Computed properties of CrCoB8 (P2/m)

CrCoB8 was modelled from CrFeB8 (P2/m; itself made from CrB4 by substitution) by replacing Fe by Co.

Structure relaxed by PBEsol in the program VASP. Relaxed separately: the machine-learned potential PET-OMat-S.

Computing times, on virtual CPUs of a shared server
Method | k-points | One run
PBEsol (VASP) | 8×12×7 | 2.1 min on 2 CPUs
PET-OMat-S | n/a | under 1 s on 1 CPU
One run is the wall time to compute the 10-atom cell from scratch, at fixed geometry with those k-points, plus any analysis of its bands, orbitals and charges, which differs between methods.

The density of states is a broadened average over interpolated bands, and can be 20% or more from the value at the Fermi level itself. The properties listed below are for a state with no moment on Co or Cr.

The crystal is monoclinic, P2/m (No. 10), with a = 4.603 Å, b = 2.903 Å, c = 5.346 Å, β = 90.3°. Its sites are B 2n (0.652, 1/2, 0.125), 2m (0.153, 0, 0.379), 2n (0.254, 1/2, 0.187), 2m (0.241, 0, 0.692); Cr 1h (1/2, 1/2, 1/2); Co 1a (0, 0, 0).

Method | Formation energy (eV/atom) | Volume per atom (Å³) | Bulk modulus (GPa) | Density of states at E_F (states/eV per atom)
PBEsol | −0.234 | 7.14 | n/a | 0.35
PET-OMat-S | −0.180 | 7.30 | 251 | n/a

It has no band gap in PBEsol, and the states at the Fermi level are mainly Co d, B p and Cr d.

At 0 K, PET-OMat-S finds no imaginary vibration in a supercell of 80 atoms.